MgZrRh (P4/nmm)

This crystal was modelled from MgZrAg (P4/nmm) by replacing Ag by Rh.

How was it computed?
We optimised the atoms and lattice with plane-wave r2SCAN, keeping the symmetry. For comparison we relaxed it with PBEsol.

Computing times, on virtual CPUs of a shared AMD EPYC server
Method | k-points | One run
r2SCAN | 12×12×4 | 41 s on 1 CPU
PBEsol | 12×12×4 | 44 s on 1 CPU
r2SCAN+SOC | 12×12×4 | 2.7 min on 1 CPU
HSE06 | 10×10×3 | 39 s on 4 CPUs
One run is the wall time to compute the 6-atom cell from scratch, at fixed geometry with those k-points, plus any analysis of its bands, orbitals and charges, which differs between methods.

The plasma energy is the unscreened one, from the bands' slopes on the Fermi surface, which was sampled on a fine grid of its own, and not on the k-mesh. It is not the plasmon's energy, which is shifted by transitions between bands. Among metals that have been measured, Drude fits to optical data mostly come within 10% of such values for simple and noble metals. They are up to about 40% lower for transition metals and their compounds, and lower still for strongly correlated ones. The mean over directions is a root mean square. The resistivity is only the part that phonons cause in a perfect, ordered crystal, by the Boltzmann equation with harmonic phonons and no thermal expansion. In tests, half of 74 compounds measured 1.1 to 2 times r2SCAN's value, or 1.2 to 2.1 times PBEsol's, in part from their defects. A quarter measured more, carbides often several times as much, and a few about a third less than was computed. The mean over directions is the inverse of the mean conductivity, and is near a polycrystal's value.

What does the calculation predict?
Formation energy (eV/atom): r2SCAN gives −0.561, PBEsol gives −0.523
Volume per atom (Å³): r2SCAN gives 18.19, PBEsol gives 17.87
Resistivity from phonons at 300 K (mean over directions), in μΩ cm: r2SCAN gives 24.5, PBEsol gives 23.5
Drude plasma energy (mean over directions), in eV: r2SCAN gives 3.60, PBEsol gives 3.59

It has no band gap in r2SCAN, and the states at the Fermi level are mainly Zr d and Rh d. It has none in HSE06 either.

What is known of its stability?
At 0 K, r2SCAN finds no imaginary vibration in a supercell of 192 atoms.

Where are the atoms?
{"space_group": "P4/nmm (No. 129, origin choice 1)", "abc_angstrom": [3.275, 3.275, 10.18], "angles": [90, 90, 90], "sites": [["Mg", "2c", 0.5, 0, 0.0967], ["Zr", "2c", 0.5, 0, 0.3969], ["Rh", "2c", 0, 0.5, 0.2509]]}